Relaxed structures: MoSSe

A uniaxial stress strained a sheet of MoSSe in its plane, at right angles to a shortest lattice vector. Positive strain is tensile. The atoms and the rest of the lattice relaxed, so that the only stress is the imposed one.

A sheet of MoSSe, -1.5% uniaxial strain in its plane, at right angles to a shortest lattice vector, relaxed in PBEsol (GPAW):
3
Lattice="0 3.2135 0 -2.7317 -1.6068 0 0 0 16.2371" pbc="T T F"
Se -1.823 0 6.502
Mo -2.727 1.607 8.208
S -1.824 0 9.74

A sheet of MoSSe, -0.75% uniaxial strain in its plane, at right angles to a shortest lattice vector, relaxed in PBEsol (GPAW):
3
Lattice="0 3.2077 0 -2.7525 -1.6039 0 0 0 16.2371" pbc="T T F"
Se -1.836 0 6.505
Mo -2.75 1.604 8.208
S -1.836 0 9.736

A sheet of MoSSe, +0.75% uniaxial strain in its plane, at right angles to a shortest lattice vector, relaxed in PBEsol (GPAW):
3
Lattice="0 3.1972 0 -2.7941 -1.5986 0 0 0 16.2371" pbc="T T F"
Se -1.862 0 6.512
Mo -0.002 0 8.207
S -1.862 0 9.73

A sheet of MoSSe, +1.5% uniaxial strain in its plane, at right angles to a shortest lattice vector, relaxed in PBEsol (GPAW):
3
Lattice="0 3.1922 0 -2.8149 -1.5961 0 0 0 16.2371" pbc="T T F"
Se -1.875 0 6.516
Mo -0.004 0 8.207
S -1.874 0 9.726

A sheet of MoSSe, +1.5% uniaxial strain in its plane, at right angles to a shortest lattice vector, other dimensions held, relaxed in PBEsol (GPAW):
3
Lattice="0 3.2023 0 -2.8149 -1.6012 0 0 0 16.2371" pbc="T T F"
Se -1.875 0 6.517
Mo -0.003 0 8.207
S -1.875 0 9.725
